Monoclinic Mg2CdBeTe4 from first principles

Mg2CdBeTe4 was modelled from Mg2CdHgTe4 (Pm; itself made from CdTe by substitution) by replacing Hg by Be.

How was it computed?
The geometry is from PBEsol (GPAW, 550 eV cutoff) under symmetry constraints. Single-point runs followed with the hybrid HSE06@PBE (GPAW). Values from the machine-learned potential PET-MAD-S 1.6 follow a separate relaxation.

Computing times, on virtual CPUs of a shared Intel Xeon server
Method | k-points | One run
PBEsol (GPAW) | 4×6×3 | 3 min on 2 CPUs
LAK (VASP) | 4×6×3 | not given
HSE06@PBE (GPAW) | 2×3×2 | 68 s on 2 CPUs
PET-MAD-S 1.6 | n/a | under 1 s on 1 CPU
One run is the wall time to compute the 8-atom cell from scratch, at fixed geometry with those k-points, plus any analysis of its bands, orbitals and charges, which differs between methods.

Spin-orbit coupling is left out of the properties listed below, though the crystal holds Te.

Where are the atoms?
The crystal is monoclinic (Pm). Its primitive cell in POSCAR format:
Mg2CdBeTe4
1.0
-7.2597 0 0.0041
0 -4.363 0
-0.0044 0 7.6495
Mg Cd Te Be
2 1 4 1
Direct
0.9952 0.5 0.6784
0.0002 0 0.1547
0.5 0.5 0.3368
0.115 0.5 0.3389
0.6088 0.5 0.6933
0.1633 0 0.8303
0.6179 0 0.1339
0.4997 0 0.8337

Mg has 4 Te at 2.73 to 2.81 Å; Be has 4 Te at 2.44 to 2.56 Å; Cd has 4 Te at 2.80 to 2.84 Å.

What does the calculation predict?
Property | Method and value
Band gap (eV) | PBEsol gives 1.57, HSE06@PBE gives 2.41
Formation energy (eV/atom) | PBEsol gives −0.551, PET-MAD-S 1.6 gives −0.769
Volume per atom (Å³) | PBEsol gives 30.29, PET-MAD-S 1.6 gives 30.97
Bulk modulus (GPa) | PET-MAD-S 1.6 gives 39
Harmonic-mean electron mass (m_e) | PBEsol gives 0.153
Harmonic-mean hole mass (m_e) | PBEsol gives 0.34

In PBEsol the gap is direct; the valence edge is mainly Te p; the conduction edge is mainly Te s and Cd s.

What is known of its stability?
At 0 K, PET-MAD-S 1.6 finds no imaginary vibration in a supercell of 16 atoms.